Relaxed structures: Fe2P

In Fe2P, one P atom in 9 (site 2 of 2) was replaced by Cl, As or Se. All runs used one cell of 27 atoms, in which the atoms and the lattice relaxed.

Fe2P (P-62m), spin-polarized, relaxed in PBE (VASP):
{"group": "P-62m", "cell": {"a": 5.801, "c": 3.43}, "sites": [["Fe", "3f", 0, 0.5904, 0], ["Fe", "3g", 0, 0.2572, 0.5], ["P", "1a", 0, 0, 0], ["P", "2d", "1/3", "2/3", 0.5]]}

Cl substituting for P (site 2 of 2) in Fe2P (P-62m), 1 in 9, spin-polarized, relaxed in PBE (VASP):
{"group": "R3m", "cell": {"a": 10.029, "c": 10.34}, "sites": [["Cl", "3a", 0, 0, 0.1659], ["Fe", "9b", 0.0525, 0.5262, 0.8331], ["Fe", "9b", 0.0599, 0.5299, 0.1668], ["Fe", "9b", 0.0618, 0.5309, 0.5001], ["Fe", "9b", 0.1714, 0.0857, 0.6666], ["Fe", "9b", 0.1729, 0.0865, 0.3326], ["Fe", "9b", 0.1733, 0.0867, 0.001], ["P", "3a", 0, 0, 0.4997], ["P", "3a", 0, 0, 0.8341], ["P", "18c", 0.0003, 0.3328, 0.6667]]}

As substituting for P (site 2 of 2) in Fe2P (P-62m), 1 in 9, spin-polarized, relaxed in PBE (VASP):
{"group": "R3m", "cell": {"a": 10.063, "c": 10.419}, "sites": [["As", "3a", 0, 0, 0.1658], ["Fe", "9b", 0.0532, 0.5266, 0.8348], ["Fe", "9b", 0.0581, 0.529, 0.4987], ["Fe", "9b", 0.0611, 0.5305, 0.1667], ["Fe", "9b", 0.1708, 0.0854, 0.6677], ["Fe", "9b", 0.1739, 0.087, 0.3382], ["Fe", "9b", 0.1749, 0.0874, 0.9938], ["P", "3a", 0, 0, 0.5016], ["P", "3a", 0, 0, 0.8324], ["P", "18c", 0.0003, 0.3335, 0.3334]]}

Se substituting for P (site 2 of 2) in Fe2P (P-62m), 1 in 9, spin-polarized, relaxed in PBE (VASP):
{"group": "R3m", "cell": {"a": 10.058, "c": 10.414}, "sites": [["Fe", "9b", 0.0535, 0.5267, 0.8349], ["Fe", "9b", 0.0597, 0.5299, 0.4985], ["Fe", "9b", 0.0606, 0.5303, 0.1667], ["Fe", "9b", 0.1709, 0.0854, 0.6672], ["Fe", "9b", 0.1747, 0.0874, 0.3374], ["Fe", "9b", 0.1752, 0.0876, 0.9953], ["P", "3a", 0, 0, 0.501], ["P", "3a", 0, 0, 0.8327], ["P", "18c", 0.0004, 0.3336, 0.3334], ["Se", "3a", 0, 0, 0.1662]]}
